Relaxed structures: NbCo3Al2

Hydrostatic pressure was applied to NbCo3Al2. The atoms and the lattice relaxed at each pressure.

NbCo3Al2 (P4/mmm), relaxed in LDA (VASP):
{"group": "P4/mmm", "cell": {"a": 2.758, "c": 9.307}, "sites": [["Al", "2g", 0, 0, 0.3448], ["Co", "1d", 0.5, 0.5, 0.5], ["Co", "2h", 0.5, 0.5, 0.1925], ["Nb", "1a", 0, 0, 0]]}

NbCo3Al2 (P4/mmm), relaxed in HSE06 (our DFT code):
{"group": "P4/mmm", "cell": {"a": 2.762, "c": 9.397}, "sites": [["Al", "2g", 0, 0, 0.3447], ["Co", "1d", 0.5, 0.5, 0.5], ["Co", "2h", 0.5, 0.5, 0.1963], ["Nb", "1a", 0, 0, 0]]}

NbCo3Al2 (P4/mmm), relaxed in HSEsol (our DFT code):
{"group": "P4/mmm", "cell": {"a": 2.742, "c": 9.332}, "sites": [["Al", "2g", 0, 0, 0.3447], ["Co", "1d", 0.5, 0.5, 0.5], ["Co", "2h", 0.5, 0.5, 0.196], ["Nb", "1a", 0, 0, 0]]}

NbCo3Al2 (P4/mmm), at 5 GPa, relaxed in r2SCAN (our DFT code):
{"group": "P4/mmm", "cell": {"a": 2.761, "c": 9.329}, "sites": [["Al", "2g", 0, 0, 0.3454], ["Co", "1d", 0.5, 0.5, 0.5], ["Co", "2h", 0.5, 0.5, 0.1936], ["Nb", "1a", 0, 0, 0]]}

NbCo3Al2 (P4/mmm), at 5 GPa, relaxed in PBEsol (our DFT code):
{"group": "P4/mmm", "cell": {"a": 2.754, "c": 9.309}, "sites": [["Al", "2g", 0, 0, 0.3446], ["Co", "1d", 0.5, 0.5, 0.5], ["Co", "2h", 0.5, 0.5, 0.1917], ["Nb", "1a", 0, 0, 0]]}

NbCo3Al2 (P4/mmm), at 5 GPa, relaxed in LDA (VASP):
{"group": "P4/mmm", "cell": {"a": 2.738, "c": 9.242}, "sites": [["Al", "2g", 0, 0, 0.3449], ["Co", "1d", 0.5, 0.5, 0.5], ["Co", "2h", 0.5, 0.5, 0.1929], ["Nb", "1a", 0, 0, 0]]}

NbCo3Al2 (P4/mmm), at 5 GPa, relaxed in HSE06 (our DFT code):
{"group": "P4/mmm", "cell": {"a": 2.742, "c": 9.329}, "sites": [["Al", "2g", 0, 0, 0.3448], ["Co", "1d", 0.5, 0.5, 0.5], ["Co", "2h", 0.5, 0.5, 0.1965], ["Nb", "1a", 0, 0, 0]]}

NbCo3Al2 (P4/mmm), at 5 GPa, relaxed in HSEsol (our DFT code):
{"group": "P4/mmm", "cell": {"a": 2.722, "c": 9.269}, "sites": [["Al", "2g", 0, 0, 0.3448], ["Co", "1d", 0.5, 0.5, 0.5], ["Co", "2h", 0.5, 0.5, 0.1962], ["Nb", "1a", 0, 0, 0]]}

NbCo3Al2 (P4/mmm), at 10 GPa, relaxed in r2SCAN (our DFT code):
{"group": "P4/mmm", "cell": {"a": 2.742, "c": 9.263}, "sites": [["Al", "2g", 0, 0, 0.3455], ["Co", "1d", 0.5, 0.5, 0.5], ["Co", "2h", 0.5, 0.5, 0.1938], ["Nb", "1a", 0, 0, 0]]}

NbCo3Al2 (P4/mmm), at 10 GPa, relaxed in PBEsol (our DFT code):
{"group": "P4/mmm", "cell": {"a": 2.734, "c": 9.244}, "sites": [["Al", "2g", 0, 0, 0.3448], ["Co", "1d", 0.5, 0.5, 0.5], ["Co", "2h", 0.5, 0.5, 0.192], ["Nb", "1a", 0, 0, 0]]}

NbCo3Al2 (P4/mmm), at 10 GPa, relaxed in LDA (VASP):
{"group": "P4/mmm", "cell": {"a": 2.72, "c": 9.181}, "sites": [["Al", "2g", 0, 0, 0.3451], ["Co", "1d", 0.5, 0.5, 0.5], ["Co", "2h", 0.5, 0.5, 0.1932], ["Nb", "1a", 0, 0, 0]]}

NbCo3Al2 (P4/mmm), at 10 GPa, relaxed in HSE06 (our DFT code):
{"group": "P4/mmm", "cell": {"a": 2.723, "c": 9.266}, "sites": [["Al", "2g", 0, 0, 0.345], ["Co", "1d", 0.5, 0.5, 0.5], ["Co", "2h", 0.5, 0.5, 0.1966], ["Nb", "1a", 0, 0, 0]]}

NbCo3Al2 (P4/mmm), at 10 GPa, relaxed in HSEsol (our DFT code):
{"group": "P4/mmm", "cell": {"a": 2.704, "c": 9.207}, "sites": [["Al", "2g", 0, 0, 0.3449], ["Co", "1d", 0.5, 0.5, 0.5], ["Co", "2h", 0.5, 0.5, 0.1964], ["Nb", "1a", 0, 0, 0]]}

NbCo3Al2 (P4/mmm), at 20 GPa, relaxed in r2SCAN (our DFT code):
{"group": "P4/mmm", "cell": {"a": 2.708, "c": 9.15}, "sites": [["Al", "2g", 0, 0, 0.3457], ["Co", "1d", 0.5, 0.5, 0.5], ["Co", "2h", 0.5, 0.5, 0.1943], ["Nb", "1a", 0, 0, 0]]}

NbCo3Al2 (P4/mmm), at 20 GPa, relaxed in PBEsol (our DFT code):
{"group": "P4/mmm", "cell": {"a": 2.7, "c": 9.131}, "sites": [["Al", "2g", 0, 0, 0.345], ["Co", "1d", 0.5, 0.5, 0.5], ["Co", "2h", 0.5, 0.5, 0.1926], ["Nb", "1a", 0, 0, 0]]}

NbCo3Al2 (P4/mmm), at 20 GPa, relaxed in LDA (VASP):
{"group": "P4/mmm", "cell": {"a": 2.688, "c": 9.074}, "sites": [["Al", "2g", 0, 0, 0.3453], ["Co", "1d", 0.5, 0.5, 0.5], ["Co", "2h", 0.5, 0.5, 0.1938], ["Nb", "1a", 0, 0, 0]]}

NbCo3Al2 (P4/mmm), at 20 GPa, relaxed in HSE06 (our DFT code):
{"group": "P4/mmm", "cell": {"a": 2.69, "c": 9.156}, "sites": [["Al", "2g", 0, 0, 0.3452], ["Co", "1d", 0.5, 0.5, 0.5], ["Co", "2h", 0.5, 0.5, 0.1969], ["Nb", "1a", 0, 0, 0]]}

NbCo3Al2 (P4/mmm), at 20 GPa, relaxed in HSEsol (our DFT code):
{"group": "P4/mmm", "cell": {"a": 2.673, "c": 9.104}, "sites": [["Al", "2g", 0, 0, 0.3451], ["Co", "1d", 0.5, 0.5, 0.5], ["Co", "2h", 0.5, 0.5, 0.1966], ["Nb", "1a", 0, 0, 0]]}
